Rb2In2SeS3 (Pm)

Rb2In2SeS3 was modelled from NaRhS2 (R-3m) by replacing Na by Rb, then replacing Rh by In, then replacing 25% of the S by Se in an ordered pattern.

HSE06: hybrid DFT (VASP), gave the structure
G0W0@r2SCAN: many-body GW (VASP), at the HSE06 geometry

Computing times, on virtual CPUs of a shared AMD EPYC server
Method | k-points | One run
HSE06 (VASP) | 4×3×2 | 4.2 min on 16 CPUs
r2SCAN (VASP) | 6×4×3 | 3.6 min on 2 CPUs
MN15 (VASP) | 4×2×2 | 3.7 min on 8 CPUs
G0W0@r2SCAN (VASP) | 5×3×2 | 42 min on 16 CPUs
One run is the wall time to compute the 8-atom cell from scratch, at fixed geometry with those k-points, plus any analysis of its bands, orbitals and charges, which differs between methods. Semilocal runs correct the energies, forces and stresses of HSE06 (VASP) for a coarse k-mesh, and a single run's time leaves them out.

The G0W0@r2SCAN gap is rough, as its basis and k-mesh aren't fully converged. The formation energy's elemental references include the S8 molecule. The HSE06 k-mesh is coarse, which can put its gap about 0.05 eV off.

data_Rb2In2SeS3
_symmetry_space_group_name_H-M 'Pm'
_symmetry_Int_Tables_number 6
_cell_length_a 6.874
_cell_length_b 3.972
_cell_length_c 8.011
_cell_angle_alpha 90
_cell_angle_beta 106.65
_cell_angle_gamma 90
loop_
_atom_site_label
_atom_site_fract_x
_atom_site_fract_y
_atom_site_fract_z
Rb1 0.9945 0 0.0015
Rb2 0.5082 0.5 0.0095
Se1 0.2314 0 0.6911
S1 0.7262 0.5 0.6783
S2 0.772 0 0.3142
S3 0.2705 0.5 0.3135
In1 0.995 0.5 0.4963
In2 0.5023 0 0.4956

At 0 K, the machine-learned potential SevenNet-l3i5 finds no imaginary vibration in a supercell of 32 atoms. Its HSE06 energy of mixing from RbInS2 and RbInSe2 in the R-3m structure is +7 meV/atom.

Property | Method and value
Band gap (eV) | HSE06 gives 2.43, G0W0@r2SCAN gives 2.68
Formation energy (eV/atom) | HSE06 gives −0.948
Volume per atom (Å³) | HSE06 gives 26.19
Harmonic-mean electron mass (m_e) | HSE06 gives 0.205

In HSE06 the gap is indirect; the conduction edge is mainly In s and S s. PBEsol in the program VASP disagrees on the band gap, giving 1.48 eV. Local-orbital vdW-DF-cx in the program SIESTA disagrees on the band gap, giving 1.55 eV.